Relaxed structures from a DFT study of interstitial Cr in MgO (Fm-3m)

They can include metastable forms and reference structures, such as a clean host or a free molecule. Learned potentials proposed many of the starting structures, and made any amorphous part.

A periodic cell (CrMg80O80, charge +2, atomic moments summing to 3.5 μB), relaxed in r2SCAN:
161
Lattice="-4.204 8.408 8.408 -8.408 8.408 -4.204 -4.204 -8.408 8.408" pbc="T T T"
O -4.204 4.202 -2.093
Mg -8.421 6.298 -2.091
O -6.323 6.311 -2.082
O -8.415 8.41 -2.094
O -4.201 2.101 0.001
Mg -2.095 2.098 -0.002
Mg -8.406 4.201 -0.003
O -6.307 4.205 -0.003
Mg -4.208 4.203 0.002
Mg -10.474 6.299 0.01
O -8.408 6.304 0.006
Mg -6.323 6.304 0.01
O -10.5 8.41 0.005
Mg -8.415 8.407 0.013
Mg -6.037 0.195 1.909
O -4.124 0.024 2.093
Mg -2.072 0.003 2.102
O -10.511 2.087 2.101
Mg -8.422 2.116 2.086
O -6.301 2.118 2.089
O -2.088 2.115 2.105
Mg -4.145 2.154 2.097
Mg -10.498 4.199 2.1
O -8.407 4.192 2.098
Mg -6.315 4.213 2.096
O -4.205 4.209 2.102
O -10.489 6.304 2.112
Mg -8.404 6.305 2.103
O -6.317 6.305 2.097
Mg -10.502 8.408 2.103
O -8.411 8.413 2.102
Mg -6.317 8.413 2.106
O -10.527 10.502 2.091
Mg -8.415 10.493 2.096
Mg -10.623 12.533 2.118
O -6.377 -0.086 4.125
O -4.123 -2.113 4.236
O -10.548 0.013 4.227
Mg -4.152 -0.003 4.204
Mg -10.557 2.143 4.204
O -8.423 2.114 4.207
Mg -6.318 2.118 4.197
O -4.223 2.084 4.193
Mg -2.101 2.094 4.199
O -10.508 4.205 4.197
Mg -8.41 4.213 4.198
O -6.32 4.194 4.197
Mg -4.24 4.198 4.197
O -12.596 6.306 4.204
Mg -10.482 6.308 4.204
O -8.401 6.305 4.197
Mg -6.324 6.307 4.192
O -4.247 6.301 4.187
Mg -12.608 8.416 4.202
O -10.508 8.413 4.192
Mg -8.406 8.412 4.194
O -6.315 8.414 4.196
Mg -10.516 10.505 4.203
O -8.413 10.532 4.188
O -10.518 12.613 4.197
Mg -6.025 -2.287 4.47
Mg -8.608 0.188 4.461
Mg -12.587 6.305 6.24
O -4.202 -4.206 6.302
O -4.222 -0.012 6.288
Mg -12.613 2.092 6.291
O -10.509 2.102 6.309
O -6.325 2.073 6.286
Mg -4.232 2.08 6.304
O -12.607 4.193 6.277
Mg -10.498 4.21 6.292
O -8.408 4.204 6.307
Mg -6.321 4.198 6.304
O -4.246 4.178 6.298
O -10.481 6.308 6.283
Mg -8.394 6.306 6.29
O -6.318 6.303 6.298
Mg -4.282 6.298 6.315
O -12.607 8.41 6.287
Mg -10.495 8.41 6.279
O -8.399 8.416 6.287
Mg -6.307 8.412 6.29
Mg -12.612 10.512 6.29
O -10.508 10.514 6.292
Mg -8.409 10.513 6.295
O -12.611 12.603 6.307
Mg -10.519 12.614 6.305
Mg -6.31 -4.255 6.359
Mg -8.425 -2.112 6.373
O -6.278 -2.113 6.373
Mg -4.127 -2.106 6.371
Mg -10.568 0 6.372
O -8.423 0.019 6.379
Mg -6.312 -0.006 6.352
Mg -8.415 2.149 6.367
O -12.528 6.292 8.245
Mg -12.59 4.13 8.306
Mg -12.602 8.423 8.339
Mg -8.342 8.41 8.348
O -4.211 -6.307 8.401
O -6.306 -4.209 8.413
Mg -4.201 -4.209 8.402
O -8.417 -2.102 8.416
Mg -6.305 -2.104 8.424
O -10.521 0.005 8.428
Mg -8.417 0.008 8.439
O -6.306 0 8.413
O -12.614 2.099 8.401
Mg -10.506 2.102 8.421
O -8.409 2.111 8.426
Mg -6.308 2.1 8.417
O -4.211 2.098 8.397
O -10.507 4.208 8.408
Mg -8.395 4.208 8.416
O -6.31 4.194 8.406
Mg -4.225 4.197 8.416
Mg -10.455 6.302 8.368
O -8.384 6.313 8.398
Mg -6.302 6.3 8.407
O -4.231 6.301 8.426
O -10.481 8.421 8.377
O -6.295 8.412 8.4
Mg -4.225 8.404 8.411
Mg -14.706 10.494 8.401
O -12.605 10.493 8.407
Mg -10.506 10.551 8.357
O -14.695 12.595 8.412
Cr -13.065 6.063 10.067
O -12.691 8.352 10.438
Mg -6.302 -4.204 10.488
Mg -8.449 -2.1 10.481
O -6.317 -2.105 10.48
O -8.416 0 10.514
Mg -6.31 0.006 10.49
O -10.519 2.123 10.513
Mg -8.404 2.1 10.513
O -6.3 2.091 10.516
O -12.659 4.201 10.463
Mg -10.482 4.208 10.499
O -8.389 4.199 10.521
Mg -6.291 4.19 10.511
O -10.347 6.31 10.492
Mg -8.328 6.295 10.504
O -6.292 6.3 10.516
Mg -14.786 8.424 10.513
O -14.893 6.29 10.585
Mg -11.671 7.16 11.443
Mg -6.458 -2.1 12.471
O -6.312 -4.177 12.613
Mg -8.437 0.004 12.604
O -6.31 -0.044 12.607
Mg -10.516 2.099 12.607
O -8.402 2.09 12.613
Mg -8.342 4.148 12.61
Mg -12.629 4.209 12.632
O -10.501 4.198 12.619
Mg -14.765 6.299 12.658
O -12.644 6.313 12.757
O -8.428 0 14.708
O -10.514 2.1 14.711
Mg -8.419 2.098 14.711

A periodic cell (CrMg80O80, atomic moments summing to 3.3 μB), relaxed in r2SCAN:
161
Lattice="-4.204 8.408 8.408 -8.408 8.408 -4.204 -4.204 -8.408 8.408" pbc="T T T"
O -4.206 4.194 -2.093
Mg -8.435 6.302 -2.095
O -6.327 6.303 -2.088
O -8.413 8.405 -2.102
O -4.201 2.104 0
Mg -2.1 2.097 -0.006
O -10.509 4.197 0.004
Mg -8.415 4.193 -0.001
O -6.316 4.198 -0.004
Mg -4.208 4.189 -0.012
Mg -10.503 6.303 0.011
O -8.424 6.304 -0.006
Mg -6.346 6.301 -0.028
O -10.505 8.408 0.004
Mg -8.414 8.407 -0.006
O -4.17 0.021 2.11
Mg -2.095 0.006 2.1
Mg -6.206 0.092 2.099
O -10.512 2.085 2.098
Mg -8.405 2.117 2.106
O -6.276 2.132 2.104
Mg -4.18 2.124 2.101
O -2.096 2.095 2.087
Mg -10.508 4.192 2.101
O -8.412 4.198 2.096
Mg -6.316 4.198 2.096
O -4.211 4.22 2.087
O -10.498 6.303 2.106
Mg -8.419 6.303 2.089
O -6.35 6.305 2.061
Mg -10.51 8.407 2.106
O -8.417 8.408 2.096
Mg -6.331 8.416 2.091
O -10.532 10.479 2.119
Mg -8.415 10.493 2.102
Mg -10.601 12.512 2.183
O -4.362 6.326 4.141
O -4.162 -2.103 4.244
O -10.507 0.007 4.228
O -6.289 -0.008 4.224
Mg -4.183 0.008 4.215
Mg -10.515 2.099 4.197
O -8.405 2.129 4.231
Mg -6.302 2.113 4.209
O -4.213 2.092 4.204
Mg -2.101 2.087 4.202
O -2.12 4.12 4.187
O -10.506 4.195 4.189
Mg -8.41 4.201 4.202
O -6.319 4.201 4.196
Mg -4.213 4.195 4.204
O -12.597 6.302 4.189
Mg -10.487 6.302 4.195
O -8.402 6.304 4.182
Mg -6.357 6.306 4.183
Mg -12.603 8.414 4.196
O -10.509 8.405 4.202
Mg -8.418 8.413 4.204
O -6.341 8.424 4.195
Mg -10.515 10.491 4.228
O -8.416 10.502 4.216
O -10.522 12.581 4.246
Mg -6.179 -2.114 4.333
Mg -8.418 0.09 4.299
Mg -12.586 6.297 6.228
O -10.447 6.302 6.247
Mg -6.307 -4.221 6.317
O -4.198 -4.211 6.307
Mg -8.412 -2.105 6.345
O -6.277 -2.103 6.342
Mg -4.168 -2.108 6.334
Mg -10.524 0.006 6.315
O -8.41 0.02 6.333
Mg -6.3 0.011 6.318
O -4.201 -0.005 6.311
Mg -12.61 2.082 6.28
O -10.508 2.102 6.304
Mg -8.412 2.122 6.323
O -6.314 2.1 6.305
Mg -4.224 2.086 6.307
O -12.604 4.172 6.26
Mg -10.491 4.208 6.286
O -8.401 4.205 6.306
Mg -6.321 4.198 6.302
O -4.253 4.172 6.309
Mg -8.4 6.306 6.293
O -6.332 6.306 6.302
Mg -4.293 6.298 6.322
O -12.618 8.415 6.281
Mg -10.505 8.394 6.309
O -8.405 8.409 6.306
Mg -6.324 8.416 6.308
Mg -12.612 10.505 6.311
O -10.514 10.496 6.317
Mg -8.413 10.506 6.309
O -12.621 12.603 6.319
Mg -10.516 12.596 6.316
O -12.346 6.261 8.144
Mg -12.528 4.105 8.322
O -4.203 -6.321 8.395
O -6.307 -4.214 8.397
Mg -4.201 -4.222 8.395
O -8.44 -2.103 8.375
Mg -6.306 -2.105 8.371
O -10.518 -0.004 8.403
Mg -8.418 0.013 8.397
O -6.308 0.016 8.383
O -12.597 2.072 8.387
Mg -10.495 2.087 8.407
O -8.404 2.101 8.41
Mg -6.306 2.119 8.395
O -4.209 2.102 8.409
O -10.467 4.174 8.405
Mg -8.398 4.2 8.414
O -6.317 4.204 8.408
Mg -4.227 4.207 8.427
Mg -10.428 6.298 8.394
O -8.386 6.308 8.41
Mg -6.318 6.306 8.419
Mg -12.606 8.353 8.405
O -10.48 8.415 8.42
Mg -8.392 8.417 8.404
O -6.313 8.409 8.406
Mg -4.212 8.393 8.403
O -12.614 10.494 8.41
Mg -10.512 10.505 8.405
O -4.271 6.302 8.464
Cr -13.645 5.963 9.477
Mg -8.532 -2.109 10.387
O -6.362 -2.082 10.359
Mg -6.304 0.08 10.424
Mg -6.299 -4.213 10.501
O -8.431 -0.005 10.488
O -10.506 2.092 10.51
Mg -8.417 2.114 10.505
O -6.312 2.126 10.487
O -12.608 4.108 10.517
Mg -10.512 4.198 10.508
O -8.4 4.202 10.518
Mg -6.308 4.201 10.511
Mg -8.359 6.307 10.53
O -6.315 6.305 10.53
Mg -14.724 8.353 10.511
O -10.348 6.329 10.575
O -12.517 8.519 10.604
O -14.989 6.261 10.765
Mg -12.168 6.61 10.954
Mg -6.73 -1.843 12.193
O -6.402 0.094 12.52
Mg -8.503 0.081 12.611
Mg -10.536 2.12 12.611
O -8.439 2.127 12.608
Mg -6.312 2.112 12.607
Mg -12.624 4.197 12.614
O -10.508 4.218 12.625
Mg -8.4 4.196 12.615
Mg -14.741 6.297 12.685
O -12.559 6.328 12.771
O -8.442 0.007 14.702
O -10.516 2.103 14.712
Mg -8.409 2.096 14.714

A periodic cell (CrMg80O80, charge +1, atomic moments summing to 4.1 μB), relaxed in r2SCAN:
161
Lattice="-4.204 8.408 8.408 -8.408 8.408 -4.204 -4.204 -8.408 8.408" pbc="T T T"
Mg -8.406 6.309 -2.108
O -6.305 6.302 -2.127
O -8.401 8.396 -2.115
O -4.196 2.114 0
Mg -2.098 2.109 -0.002
O -10.506 4.209 0.004
Mg -8.405 4.212 -0.002
O -6.3 4.21 -0.007
Mg -4.199 4.206 -0.007
Mg -10.495 6.301 0.003
O -8.401 6.302 -0.007
Mg -6.306 6.301 -0.015
O -10.502 8.394 -0.001
Mg -8.4 8.383 -0.011
Mg -10.501 10.477 -0.004
O -4.163 0.031 2.108
Mg -2.085 0.003 2.099
Mg -6.183 0.121 2.095
O -10.512 2.132 2.102
O -6.274 2.141 2.105
Mg -4.17 2.134 2.101
O -2.087 2.109 2.107
Mg -8.397 2.155 2.102
Mg -10.507 4.211 2.105
O -8.402 4.215 2.1
Mg -6.299 4.217 2.096
O -4.193 4.216 2.105
O -10.504 6.296 2.111
Mg -8.403 6.3 2.099
O -6.311 6.303 2.09
Mg -10.507 8.356 2.108
O -8.399 8.379 2.1
Mg -6.291 8.39 2.1
O -10.541 10.376 2.122
Mg -8.369 10.42 2.099
Mg -10.91 12.204 2.361
O -4.173 -2.104 4.22
O -10.506 0.023 4.205
O -6.3 0.003 4.195
Mg -4.182 -0.01 4.207
O -12.609 2.111 4.204
Mg -10.512 2.119 4.205
O -8.404 2.13 4.215
Mg -6.309 2.119 4.204
O -4.204 2.094 4.219
Mg -12.609 4.205 4.203
O -10.504 4.207 4.205
Mg -8.402 4.214 4.201
O -6.312 4.207 4.201
Mg -4.232 4.207 4.2
O -2.126 4.176 4.215
O -12.607 6.299 4.219
Mg -10.503 6.298 4.216
O -8.407 6.304 4.206
Mg -6.324 6.31 4.196
O -4.256 6.321 4.177
Mg -12.612 8.386 4.219
O -10.51 8.377 4.225
Mg -8.4 8.391 4.212
O -6.317 8.409 4.204
O -8.415 10.489 4.207
O -10.554 12.564 4.243
Mg -6.214 -2.114 4.277
Mg -8.419 0.089 4.273
Mg -10.499 10.416 4.281
Mg -6.31 -4.207 6.31
O -4.202 -4.199 6.313
Mg -8.412 -2.109 6.309
O -6.297 -2.108 6.321
Mg -4.189 -2.116 6.327
Mg -10.511 -0.009 6.3
O -8.408 0.003 6.316
Mg -6.324 -0.025 6.316
O -4.221 -0.038 6.313
Mg -4.316 1.981 6.3
Mg -12.604 2.063 6.273
O -10.504 2.102 6.307
Mg -8.412 2.108 6.319
O -6.334 2.077 6.307
O -12.592 4.194 6.296
Mg -10.465 4.204 6.278
O -8.399 4.205 6.304
Mg -6.346 4.202 6.307
O -4.329 4.168 6.325
Mg -12.599 6.309 6.312
O -10.501 6.302 6.32
Mg -8.401 6.312 6.309
O -6.326 6.315 6.306
Mg -4.289 6.344 6.302
O -12.608 8.409 6.316
Mg -10.503 8.394 6.331
O -8.41 8.41 6.312
Mg -6.321 8.433 6.308
Mg -12.612 10.512 6.315
O -10.51 10.497 6.321
Mg -8.402 10.516 6.308
O -12.623 12.611 6.316
Mg -10.51 12.612 6.309
Mg -12.437 4.035 8.272
O -6.303 -4.201 8.414
O -8.405 -2.106 8.399
Mg -6.301 -2.108 8.409
O -10.5 -0.022 8.399
Mg -8.403 -0.01 8.406
O -6.301 -0.005 8.408
O -12.592 2.045 8.38
Mg -10.463 2.051 8.411
O -8.394 2.092 8.408
Mg -6.318 2.097 8.413
O -4.206 2.093 8.398
O -10.451 4.19 8.383
Mg -8.39 4.204 8.409
O -6.326 4.202 8.42
O -12.577 6.336 8.427
Mg -10.469 6.31 8.41
O -8.393 6.314 8.409
Mg -6.314 6.319 8.412
O -4.223 6.301 8.407
Mg -12.603 8.447 8.409
O -10.494 8.42 8.43
Mg -8.387 8.421 8.404
O -6.307 8.418 8.41
Mg -4.213 8.415 8.396
O -12.603 10.528 8.408
Mg -10.499 10.529 8.404
Mg -4.29 4.213 8.482
Cr -13.664 5.254 9.916
Mg -6.3 -4.204 10.509
Mg -8.441 -2.102 10.476
O -6.308 -2.09 10.499
O -8.392 -0.013 10.508
Mg -6.301 0.037 10.481
O -10.456 2.047 10.506
Mg -8.393 2.088 10.511
O -6.299 2.111 10.503
O -12.373 3.966 10.472
Mg -10.421 4.168 10.51
O -8.384 4.202 10.515
Mg -6.313 4.206 10.525
O -10.374 6.343 10.531
Mg -8.356 6.317 10.514
O -6.297 6.308 10.512
O -14.949 6.547 10.472
Mg -14.748 8.5 10.507
O -12.573 8.541 10.53
Mg -12.204 6.71 10.761
Mg -6.474 -1.93 12.473
Mg -8.45 0.046 12.616
O -6.312 0.058 12.585
Mg -10.509 2.101 12.607
O -8.405 2.117 12.611
Mg -6.304 2.128 12.607
Mg -12.597 4.19 12.571
O -10.489 4.211 12.616
Mg -8.392 4.2 12.623
Mg -14.727 6.32 12.567
O -12.564 6.351 12.648
O -8.46 0.058 14.71
O -10.523 2.121 14.712
Mg -8.426 2.124 14.715
O -12.616 4.206 14.695

A periodic cell (CrMg80O80, charge +3, atomic moments summing to 2.7 μB), relaxed in r2SCAN:
161
Lattice="-4.204 8.408 8.408 -8.408 8.408 -4.204 -4.204 -8.408 8.408" pbc="T T T"
O -4.204 4.207 -2.094
Mg -8.411 6.278 -2.103
O -6.305 6.302 -2.099
O -8.427 8.362 -2.106
Mg -2.182 2.11 -0.078
O -4.223 2.106 -0.007
Mg -8.406 4.204 -0.005
O -6.304 4.205 0.002
Mg -4.218 4.207 -0.006
O -8.411 6.3 -0.003
Mg -6.305 6.278 0.002
Mg -8.419 8.347 0.005
Mg -2.184 -0.076 2.102
Mg -6.313 0.014 2.108
O -4.227 -0.009 2.098
O -10.509 2.108 2.099
Mg -8.402 2.109 2.094
O -6.311 2.106 2.102
Mg -4.24 2.101 2.097
O -2.174 2.099 2.096
Mg -10.507 4.211 2.07
O -8.406 4.209 2.088
Mg -6.302 4.202 2.089
O -4.2 4.207 2.114
O -10.511 6.321 2.081
Mg -8.411 6.298 2.091
O -6.309 6.293 2.111
Mg -10.52 8.419 2.087
O -8.404 8.418 2.089
O -10.504 10.531 2.087
Mg -8.425 10.484 2.147
Mg -6.312 8.332 2.175
Mg -10.582 12.621 2.173
Mg -8.342 4.201 4.131
Mg -10.514 6.388 4.122
Mg -6.306 -2.092 4.214
O -4.211 -2.101 4.194
Mg -2.11 -2.113 4.199
O -10.517 -0.001 4.202
Mg -8.403 0.011 4.216
O -6.312 0.003 4.204
Mg -4.222 -0.005 4.204
O -2.096 0.01 4.189
Mg -10.493 2.091 4.158
O -8.406 2.114 4.202
Mg -6.302 2.099 4.2
O -4.203 2.115 4.205
Mg -2.158 2.074 4.212
O -10.51 4.225 4.156
O -6.304 4.207 4.201
Mg -4.253 4.208 4.205
O -12.601 6.299 4.207
O -8.419 6.307 4.21
Mg -6.305 6.302 4.211
O -4.209 6.306 4.203
O -10.509 8.431 4.189
Mg -8.412 8.42 4.209
O -6.312 8.405 4.215
O -12.607 10.515 4.203
Mg -10.52 10.517 4.211
O -8.414 10.53 4.195
O -10.507 12.617 4.209
Mg -12.924 1.824 6.026
Mg -10.232 4.518 6.025
Mg -6.31 -4.193 6.294
O -4.207 -4.197 6.293
Mg -8.402 -2.108 6.31
O -6.302 -2.102 6.308
Mg -4.208 -2.093 6.287
Mg -10.494 -0.048 6.293
O -8.403 -0.003 6.319
Mg -6.294 -0.003 6.302
O -4.2 0.005 6.299
O -10.45 2.044 6.252
Mg -8.358 2.088 6.292
O -6.301 2.103 6.306
Mg -4.214 2.1 6.31
O -8.363 4.225 6.304
Mg -6.285 4.206 6.307
O -4.207 4.208 6.3
O -6.295 6.317 6.309
Mg -4.212 6.306 6.303
Mg -12.624 6.363 6.272
O -10.508 6.38 6.3
Mg -8.335 6.389 6.309
O -12.612 8.409 6.316
Mg -10.512 8.448 6.302
O -8.404 8.431 6.307
Mg -6.3 8.421 6.3
Mg -12.608 10.521 6.309
O -10.513 10.518 6.304
Mg -8.426 10.521 6.297
O -12.611 12.612 6.305
Mg -10.515 12.613 6.314
O -12.636 4.229 6.378
Mg -11.491 3.084 7.283
Mg -4.212 -4.192 8.343
Mg -4.198 8.341 8.339
O -4.221 -6.306 8.361
O -6.293 -4.21 8.413
O -8.397 -2.116 8.416
Mg -6.296 -2.106 8.398
Mg -8.333 -0.071 8.403
O -10.507 -0.048 8.426
O -6.287 -0.007 8.413
Mg -4.203 0.018 8.399
O -8.358 2.1 8.425
Mg -6.276 2.101 8.412
O -12.638 2.178 8.424
O -14.69 4.238 8.434
O -10.585 4.231 8.425
Mg -8.348 4.215 8.417
O -6.298 4.205 8.408
Mg -4.212 4.203 8.423
O -12.644 6.282 8.435
O -8.419 6.301 8.4
Mg -6.299 6.302 8.409
O -4.204 6.295 8.403
Mg -10.484 6.363 8.42
O -14.711 8.419 8.408
O -10.528 8.409 8.41
Mg -8.42 8.423 8.407
O -6.304 8.418 8.414
Mg -12.617 8.465 8.412
Mg -14.7 10.523 8.418
O -12.611 10.521 8.41
Mg -10.518 10.521 8.406
Cr -12.797 4.39 8.587
Mg -10.227 1.822 8.709
Mg -6.358 -4.189 10.475
Mg -8.414 -2.105 10.51
O -6.297 -2.107 10.523
O -8.414 0.008 10.506
Mg -6.298 0.01 10.511
O -6.29 2.104 10.518
O -12.644 4.238 10.48
O -8.42 4.197 10.497
Mg -6.293 4.206 10.515
O -14.714 6.307 10.506
O -10.533 6.298 10.499
Mg -8.421 6.3 10.515
O -6.32 6.292 10.505
Mg -14.717 8.421 10.508
O -12.618 8.418 10.508
O -10.51 2.1 10.571
Mg -8.329 2.108 10.584
Mg -10.484 4.218 10.558
Mg -12.622 6.381 10.582
Mg -6.377 -2.026 12.617
Mg -8.415 0.011 12.618
Mg -10.512 2.106 12.635
O -8.404 2.107 12.62
O -10.526 4.212 12.604
Mg -8.405 4.213 12.618
O -6.309 4.207 12.605
Mg -14.718 6.305 12.623
O -12.616 6.307 12.62
Mg -12.62 4.214 12.663
O -8.408 0 14.701
O -10.519 2.11 14.701
Mg -8.408 2.107 14.689

A periodic cell (CrMg39O39, charge +2, atomic moments summing to 3.4 μB), relaxed in r2SCAN:
79
Lattice="-6.306 4.204 6.306 -6.306 -6.306 4.204 6.306 4.204 6.306" pbc="T T T"
Mg -2.058 -0.119 1.967
O -2.089 -2.126 2.088
O -0.012 -0.016 2.087
Mg -2.67 1.608 3.693
O 0.245 2.02 4.115
Mg -4.236 -4.198 4.186
O -4.216 -2.133 4.202
Mg -2.088 -2.13 4.199
Mg -4.352 -0.136 4.232
O -2.118 -0.102 4.182
Mg 0.03 -0.051 4.183
Mg 2.214 2.077 4.179
Cr -1.214 2.787 4.885
Mg -6.276 -4.234 6.248
O -0.014 4.116 6.214
O -4.175 -4.214 6.276
O -6.303 -2.115 6.314
Mg -4.154 -2.132 6.27
O -2.087 -2.1 6.291
Mg -6.334 0.029 6.272
O -4.215 -0.004 6.282
Mg -2.107 -0.017 6.295
O 0.003 0.021 6.294
O -6.326 2.1 6.293
Mg -4.264 2.113 6.299
O 2.182 2.095 6.324
O -2.186 2.151 6.38
Mg 0.271 1.981 6.553
Mg -6.039 -1.858 8.275
O -4.126 -2.084 8.374
Mg -2.079 -2.097 8.386
O -8.494 -2.033 8.438
Mg -8.426 0.026 8.388
O -6.294 0.044 8.381
O -2.085 0.023 8.38
Mg -0.004 -0.03 8.427
Mg -4.142 0.062 8.376
Mg -6.292 2.098 8.393
O -4.204 2.114 8.396
Mg -2.108 2.116 8.44
Mg -4.229 4.2 8.423
O -2.105 4.212 8.419
Mg -0.02 4.201 8.418
O 2.122 4.23 8.418
O 0.026 2.108 8.455
Mg 2.163 2.086 8.454
O -4.235 -0.023 10.448
O -10.545 -2.094 10.502
Mg -4.156 -2.113 10.473
O -2.091 -2.118 10.468
O -8.416 0.016 10.494
Mg -6.335 0.021 10.462
Mg -2.105 -0.012 10.461
O -0.009 -0.013 10.495
O -6.298 2.095 10.499
Mg -4.203 2.102 10.483
O -2.11 2.081 10.501
Mg -0.03 2.065 10.514
O -4.18 4.179 10.512
Mg -2.104 4.177 10.501
O -0.04 4.171 10.504
O -2.083 6.292 10.493
Mg -0.054 6.301 10.486
O 1.933 6.284 10.484
Mg -8.548 -1.956 10.653
Mg -4.351 0.026 12.448
O -2.121 -0.024 12.49
Mg -8.404 0.02 12.614
O -6.345 -0.024 12.55
Mg -6.32 2.109 12.593
O -4.214 2.071 12.596
Mg -2.111 2.087 12.579
Mg -4.164 4.155 12.598
O -2.098 4.174 12.607
Mg -2.081 6.277 12.584
O -6.322 2.103 14.685
Mg -4.264 2.101 14.7
O -4.219 4.205 14.696
Mg -6.309 2.092 16.789

A periodic cell (CrMg39O39, charge +2, atomic moments summing to 3.5 μB), relaxed in r2SCAN:
79
Lattice="-6.306 4.204 6.306 -6.306 -6.306 4.204 6.306 4.204 6.306" pbc="T T T"
O -2.118 -2.073 2.093
O 0.021 0.036 2.169
Mg -1.967 0.012 2.251
Mg 2.206 2.054 4.1
Mg -4.232 -4.2 4.195
O -4.211 -2.099 4.191
Mg -2.114 -2.108 4.202
Mg -4.215 0.003 4.242
O -2.049 0.041 4.239
Mg 0.019 -0.039 4.244
O -4.252 2.103 4.217
Mg -2.196 2.118 4.24
O 0.047 2.4 4.277
O -6.374 -2.092 6.147
Mg -6.293 -4.181 6.243
Mg -4.182 -2.108 6.209
O -2.064 -2.103 6.247
Mg -6.318 0.037 6.229
O -4.225 -4.209 6.277
O -4.23 -0.004 6.277
Mg -2.12 -0.017 6.304
O -0.005 0.036 6.293
O -6.308 2.089 6.322
Mg -4.237 2.097 6.306
O -2.165 2.092 6.311
O 2.086 2.27 6.302
Mg -6.268 4.204 6.31
O -4.253 4.203 6.314
Mg -2.237 4.208 6.34
O 4.366 4.207 6.337
Mg -0.136 2.057 6.423
O -0.287 4.19 6.541
Mg 2.581 4.201 6.787
Mg -6.822 -1.959 7.934
O -3.967 -2.118 8.16
Mg -4.175 -0.016 8.328
O -8.607 -2.092 8.364
Mg -2.012 -2.107 8.36
O -6.356 -0.088 8.383
O -2.096 0.003 8.398
Mg -0.014 -0.005 8.405
Mg -8.521 0.055 8.415
Mg -6.32 2.075 8.402
O -4.253 2.061 8.414
Mg -2.161 2.106 8.408
O -0.035 2.098 8.436
Mg -4.236 4.199 8.41
Mg 2.061 2.101 8.466
O -2.194 4.199 8.458
Mg -0.076 4.21 8.494
O 2.113 4.208 8.567
Cr -5.285 -2.302 9.448
O -4.291 -0.281 10.432
O -8.464 0.006 10.486
Mg -6.404 -0.015 10.547
Mg -2.046 0.002 10.465
O 0.001 0.005 10.488
O -6.319 2.062 10.479
Mg -4.272 2.104 10.464
O -2.198 2.066 10.468
Mg -0.029 2.104 10.468
O -4.236 4.231 10.532
Mg -2.124 4.197 10.504
O -0.036 4.205 10.512
O -2.085 6.292 10.519
Mg -0.02 6.307 10.508
O -4.274 2.071 12.544
Mg -2.282 2.082 12.46
Mg -8.419 -0.003 12.595
O -6.326 -0.004 12.621
O -2.126 -0.004 12.61
Mg -6.329 2.093 12.589
Mg -4.247 4.215 12.607
O -2.152 4.19 12.612
Mg -2.049 6.287 12.599
Mg -4.268 -0.003 12.674
O -6.299 2.104 14.693
Mg -4.283 2.107 14.705
O -4.252 4.237 14.681

A periodic cell (CrMg39O39, charge +2, atomic moments summing to 3.5 μB), relaxed in r2SCAN:
79
Lattice="-6.306 4.204 6.306 -6.306 -6.306 4.204 6.306 4.204 6.306" pbc="T T T"
O -2.119 -2.067 2.113
Mg -2.13 -0.022 2.121
O -0.008 0.012 2.121
Mg -4.185 -4.199 4.228
O -4.175 -2.097 4.207
Mg -2.105 -2.088 4.214
Mg -4.157 -0.015 4.229
O -2.099 -0.002 4.222
Mg -0.024 0.018 4.221
Mg -2.083 2.048 4.242
O -4.223 2.118 4.221
O -0.022 2.111 4.218
Mg 2.064 2.143 4.22
Mg -6.278 -4.273 6.331
O -4.16 -4.232 6.322
O -6.074 -2.311 6.31
Mg -4.114 -2.118 6.327
O -2.095 -2.093 6.324
Mg -2.066 0.019 6.33
O -0.042 0.03 6.325
O -4.052 0.054 6.333
Mg -0.019 2.141 6.315
O -2.076 2.167 6.306
O 2.026 2.17 6.319
O -6.285 2.266 6.329
Mg -4.073 2.257 6.312
Mg -5.844 0.475 6.454
O -8.407 -2.056 8.272
O -6.319 0.023 8.315
Mg -6.268 -2.116 8.41
O -4.195 -2.062 8.428
Mg -2.115 -2.078 8.433
Mg -0.028 0.006 8.418
Mg -8.474 0.073 8.409
O -4.205 2.112 8.422
Mg -2.106 2.121 8.42
O -0.035 2.123 8.45
Mg 2.087 2.116 8.399
Mg -4.228 4.224 8.414
O -2.114 4.196 8.443
Mg -0.054 4.185 8.399
Mg -4.135 0.007 8.479
O -2.096 0.048 8.465
Mg -6.342 2.191 8.46
O 2.022 4.184 8.457
Mg 0.125 1.984 10.448
Mg -2.262 4.346 10.445
O -10.479 -2.055 10.508
O -6.333 -2.057 10.493
Mg -4.236 -2.085 10.521
O -2.14 -2.077 10.531
Mg -8.39 -2.049 10.508
Mg -0.023 -2.048 10.532
O -8.404 0.012 10.492
Mg -6.338 0.018 10.507
Mg -2.105 -0.039 10.539
O -0.009 -0.013 10.525
O -6.338 2.101 10.512
Mg -4.286 2.128 10.524
O -4.263 4.212 10.514
O -2.127 6.351 10.522
Mg -0.049 6.374 10.536
O -4.231 0.028 10.55
O -2.102 2.137 10.721
O -0.051 4.177 10.741
Cr -1.061 3.178 12.287
Mg -4.373 -0.128 12.635
O -2.156 -0.133 12.64
Mg -8.418 0.017 12.616
Mg -6.378 2.108 12.63
O -4.393 2.087 12.637
Mg -4.328 4.262 12.626
O -2.367 4.451 12.614
Mg -2.165 6.413 12.624
O -6.368 -0.043 12.654
Mg -2.602 1.656 12.731
O -6.348 2.131 14.738
O -4.251 4.228 14.734
Mg -4.303 2.157 14.757
